Monoclinic Y8C2SeS3 from first principles

This crystal was built from Y4CS2 (Cmmm) by replacing 25% of the S by Se in an ordered pattern.

r2SCAN: meta-GGA DFT (VASP), gave the structure
PBEsol: plane-wave DFT (Quantum ESPRESSO), relaxed for itself
PET-OMAD-S: machine-learned potential, relaxed for itself
OFR2: meta-GGA DFT (VASP), at the r2SCAN geometry

Computing times, on virtual CPUs of a shared Intel Xeon server
Method | k-points | One run
r2SCAN (VASP) | 5×5×5 | not given
PBEsol (Quantum ESPRESSO) | 5×5×5 | 5.4 min on 8 CPUs
OFR2 (VASP) | 5×5×5 | not given
PET-OMAD-S | n/a | under 1 s on 1 CPU
One run is the wall time to compute the 14-atom cell from scratch, at fixed geometry with those k-points, plus any analysis of its bands, orbitals and charges, which differs between methods.

The formation energy's elemental references include diamond-cubic C and the S8 molecule. OFR2 is an orbital-free form of r2SCAN, made for metals, which takes the density's Laplacian in place of the kinetic energy density. The density of states is a broadened average over interpolated bands, and can be 20% or more from the value at the Fermi level itself.

Formation energy (eV/atom): r2SCAN gives −1.510, PBEsol gives −1.366, PET-OMAD-S gives −1.364
Volume per atom (Å³): r2SCAN gives 23.23, PBEsol gives 22.44, PET-OMAD-S gives 22.54
Bulk modulus (GPa): PET-OMAD-S gives 74
Density of states within 0.4 eV of E_F (states/eV per atom): r2SCAN gives 0.48, PBEsol gives 0.55, OFR2 gives 0.52

It has no band gap in r2SCAN, and the states at the Fermi level are mainly Y d.

At 0 K, PET-OMAD-S finds no imaginary vibration at the zone centre. Its r2SCAN energy of mixing from Y4CS2 and Y4CSe2 in the Cmmm structure is +4 meV/atom.

Monoclinic, C2/m (No. 12), with a = 13.348 Å, b = 7.615 Å, c = 7.804 Å, β = 124.9°
C 4f (1/4, 1/4, 1/2)
Se 2a (0, 0, 0)
S 2b (0, 1/2, 0), 2d (0, 1/2, 1/2), 2c (0, 0, 1/2)
Y 4i (0.2536, 0, 0.286), 4i (0.2496, 0, 0.719), 8j (0.0229, 0.254, 0.278)